Relaxed structures: Bi2O2Se

In Bi2O2Se, one Bi atom in 10 was replaced by Gd or Er. All runs used one cell of 25 atoms, in which the atoms and the lattice relaxed.

Bi2O2Se (I4/mmm), relaxed in optPBE-vdW (VASP):
{"group": "I4/mmm", "cell": {"a": 3.941, "c": 12.446}, "sites": [["Bi", "4e", 0, 0, 0.3528], ["O", "4d", 0, 0.5, 0.25], ["Se", "2a", 0, 0, 0]]}

Gd substituting for Bi in Bi2O2Se (I4/mmm), 1 in 10, spin-polarized, relaxed in PBEsol (our DFT code):
{"group": "I4", "cell": {"a": 8.649, "c": 12.13}, "sites": [["Bi", "2a", 0, 0, 0.5536], ["Bi", "8c", 0.1007, 0.7015, 0.0523], ["Bi", "8c", 0.1009, 0.6993, 0.3451], ["Gd", "2a", 0, 0, 0.8467], ["O", "4b", 0, 0.5, 0.4506], ["O", "8c", 0.0998, 0.1997, 0.949], ["O", "8c", 0.101, 0.2004, 0.4497], ["Se", "2a", 0, 0, 0.1992], ["Se", "8c", 0.0976, 0.7066, 0.7037]]}

Gd substituting for Bi in Bi2O2Se (I4/mmm), 1 in 10, spin-polarized, relaxed in optPBE-vdW (VASP):
{"group": "I4", "cell": {"a": 8.801, "c": 12.411}, "sites": [["Bi", "2a", 0, 0, 0.5528], ["Bi", "8c", 0.1011, 0.7016, 0.0508], ["Bi", "8c", 0.1013, 0.6992, 0.3464], ["Gd", "2a", 0, 0, 0.8477], ["O", "4b", 0, 0.5, 0.4507], ["O", "8c", 0.0998, 0.1997, 0.9489], ["O", "8c", 0.1014, 0.2005, 0.4496], ["Se", "2a", 0, 0, 0.1987], ["Se", "8c", 0.0973, 0.7085, 0.704]]}

Gd substituting for Bi in Bi2O2Se (I4/mmm), 1 in 10, spin-polarized, relaxed in r2SCAN (VASP):
{"group": "I4", "cell": {"a": 8.707, "c": 12.268}, "sites": [["Bi", "2a", 0, 0, 0.5515], ["Bi", "8c", 0.1011, 0.7019, 0.0503], ["Bi", "8c", 0.1013, 0.6989, 0.3463], ["Gd", "2a", 0, 0, 0.8459], ["O", "4b", 0, 0.5, 0.4506], ["O", "8c", 0.1002, 0.2005, 0.9493], ["O", "8c", 0.1014, 0.2003, 0.4498], ["Se", "2a", 0, 0, 0.1979], ["Se", "8c", 0.0972, 0.7082, 0.7051]]}

Gd substituting for Bi in Bi2O2Se (I4/mmm), 1 in 10, spin-polarized, relaxed in HSE06 (our DFT code):
{"group": "I4", "cell": {"a": 8.666, "c": 12.23}, "sites": [["Bi", "2a", 0, 0, 0.5505], ["Bi", "8c", 0.1014, 0.6987, 0.3467], ["Bi", "8c", 0.1014, 0.7019, 0.0499], ["Gd", "2a", 0, 0, 0.8461], ["O", "4b", 0, 0.5, 0.4505], ["O", "8c", 0.1006, 0.2012, 0.9498], ["O", "8c", 0.1014, 0.2003, 0.4496], ["Se", "2a", 0, 0, 0.1979], ["Se", "8c", 0.0971, 0.708, 0.705]]}
